Relaxed structures: Ni3V2O8

In Ni3V2O8, one V atom in 4 was replaced by Co or Pt. All runs used one cell of 26 atoms, in which the atoms and the lattice relaxed.

Co substituting for V in Ni3V2O8 (Cmce), 1 in 4, spin-polarized, relaxed in r2SCAN:
26
Lattice="-5.8548 0 0 -2.9274 5.6651 -0.0228 0 0.0328 -8.1966" pbc="T T T"
O -4.311 1.378 -8.177
O -1.544 1.378 -8.177
Ni -2.927 5.692 -8.215
V -5.855 4.276 -7.258
O -5.855 2.842 -6.317
O -5.855 5.678 -6.151
O -2.927 5.684 -6.214
Ni -4.392 1.512 -6.134
Ni -1.463 1.512 -6.134
O -2.927 2.863 -6.006
V -2.927 4.299 -5.068
O -4.439 1.337 -4.183
O -1.416 1.337 -4.183
Ni -2.927 0.058 -4.087
O -7.388 4.333 -4.079
O -4.321 4.333 -4.079
Co -5.855 1.432 -3.123
O -5.855 2.993 -2.167
O -2.927 0.016 -2.081
Ni -7.324 4.196 -2.076
Ni -4.386 4.196 -2.076
O -2.927 5.538 -1.984
O -2.927 2.85 -1.929
V -2.927 1.419 -0.969
O -7.242 4.302 -0.054
O -4.468 4.302 -0.054

Co substituting for V in Ni3V2O8 (Cmce), 1 in 4, spin-polarized, relaxed in PBEsol (doubtful):
26
Lattice="-5.7527 0 0 -2.8764 5.6315 -0.0082 0 0.0119 -8.0929" pbc="T T T"
O -4.264 1.347 -8.037
O -1.489 1.347 -8.037
V -5.753 4.207 -7.161
O -5.753 2.772 -6.188
O -5.753 5.615 -6.062
O -2.876 5.636 -6.107
Ni -4.312 1.471 -6.036
Ni -1.441 1.471 -6.036
O -2.876 2.787 -5.937
V -2.876 4.239 -4.981
Ni -2.876 0.053 -4.052
O -4.301 1.31 -4.145
O -1.452 1.31 -4.145
O -7.224 4.321 -3.997
O -4.282 4.321 -3.997
Co -5.753 1.428 -3.093
O -2.876 0.02 -2.07
O -5.753 2.948 -2.129
Ni -7.189 4.181 -2.042
Ni -4.316 4.181 -2.042
O -2.876 5.531 -1.976
O -2.876 2.865 -1.904
V -2.876 1.422 -0.95
O -7.146 4.288 -0.064
O -4.359 4.288 -0.064
Ni 0 0 -0.017

Co substituting for V in Ni3V2O8 (Cmce), 1 in 4, spin-polarized, relaxed in r2SCAN+rVV10:
26
Lattice="-5.833 0 0 -2.9165 5.6458 -0.023 0 0.0331 -8.163" pbc="T T T"
Ni -2.917 5.674 -8.182
O -4.303 1.38 -8.144
O -1.53 1.38 -8.144
V -5.833 4.259 -7.227
O -5.833 2.835 -6.275
O -2.917 5.669 -6.186
Ni -4.376 1.508 -6.109
Ni -1.457 1.508 -6.109
O -5.833 5.663 -6.129
O -2.917 2.856 -5.997
V -2.917 4.282 -5.048
O -4.416 1.338 -4.165
O -1.417 1.338 -4.165
Ni -2.917 0.056 -4.071
O -7.353 4.312 -4.063
O -4.313 4.312 -4.063
Co -5.833 1.427 -3.108
O -2.917 0.013 -2.069
O -5.833 2.98 -2.148
Ni -7.295 4.18 -2.067
Ni -4.371 4.18 -2.067
O -2.917 5.52 -1.981
O -2.917 2.84 -1.935
V -2.917 1.418 -0.966
O -7.223 4.281 -0.053
O -4.443 4.281 -0.053

Pt substituting for V in Ni3V2O8 (Cmce), 1 in 4, spin-polarized, relaxed in r2SCAN:
26
Lattice="-5.8554 0 0 -2.9277 5.7126 0.0249 0 -0.0355 -8.2885" pbc="T T T"
O -4.302 1.304 -8.261
O -1.553 1.304 -8.261
O -7.24 4.324 -8.263
O -4.471 4.324 -8.263
Ni -2.928 5.669 -8.255
V -5.855 4.243 -7.28
O -5.855 2.777 -6.368
Ni -4.368 1.458 -6.251
Ni -1.488 1.458 -6.251
O -5.855 5.652 -6.169
O -2.928 5.67 -6.21
O -2.928 2.846 -6.071
V -2.928 4.264 -5.09
O -4.348 1.28 -4.322
O -1.507 1.28 -4.322
O -7.399 4.297 -4.081
O -4.312 4.297 -4.081
Ni -5.855 5.632 -4.125
Pt -5.855 1.695 -3.313
O -2.928 0.015 -2.117
O -5.855 2.952 -1.951
Ni -7.336 4.267 -2.011
Ni -4.375 4.267 -2.011
O -2.928 2.866 -1.889
O -2.928 5.588 -1.902
V -2.928 1.408 -0.98

Pt substituting for V in Ni3V2O8 (Cmce), 1 in 4, spin-polarized, relaxed in PBEsol:
26
Lattice="-5.7423 0 0 -2.8711 5.6598 0.0568 0 -0.0816 -8.2563" pbc="T T T"
O -4.246 1.254 -8.203
O -1.497 1.254 -8.203
Ni -2.871 5.578 -8.193
V -5.742 4.139 -7.249
O -5.742 2.68 -6.307
Ni -4.286 1.383 -6.215
Ni -1.457 1.383 -6.215
O -2.871 5.558 -6.165
O -5.742 5.544 -6.145
O -2.871 2.745 -6.027
V -2.871 4.172 -5.026
O -4.256 1.2 -4.36
O -1.487 1.2 -4.36
Ni -5.742 5.599 -4.111
O -7.212 4.259 -4.017
O -4.272 4.259 -4.017
Pt -5.742 1.598 -3.149
O -2.871 0.029 -2.127
Ni -7.174 4.232 -1.981
Ni -4.311 4.232 -1.981
O -2.871 2.886 -1.883
O -5.742 2.976 -1.874
O -2.871 5.563 -1.868
V -2.871 1.416 -0.974
O -7.135 4.33 0.019
O -4.35 4.33 0.019

Pt substituting for V in Ni3V2O8 (Cmce), 1 in 4, spin-polarized, relaxed in r2SCAN+rVV10:
26
Lattice="-5.8286 0 0 -2.9143 5.6847 0.0286 0 -0.0408 -8.2618" pbc="T T T"
O -4.289 1.301 -8.233
O -1.539 1.301 -8.233
O -7.215 4.293 -8.235
O -4.442 4.293 -8.235
Ni -2.914 5.639 -8.226
V -5.829 4.214 -7.256
O -5.829 2.759 -6.331
Ni -4.349 1.444 -6.231
Ni -1.48 1.444 -6.231
O -2.914 5.638 -6.187
O -2.914 2.826 -6.061
O -5.829 5.622 -6.148
V -2.914 4.234 -5.07
O -4.327 1.276 -4.311
O -1.502 1.276 -4.311
O -7.357 4.264 -4.064
O -4.3 4.264 -4.064
Ni -5.829 5.603 -4.11
Pt -5.829 1.682 -3.285
O -2.914 0.014 -2.111
Ni -7.3 4.245 -2.003
Ni -4.357 4.245 -2.003
O -5.829 2.929 -1.916
O -2.914 2.854 -1.898
O -2.914 5.573 -1.899
V -2.914 1.405 -0.978
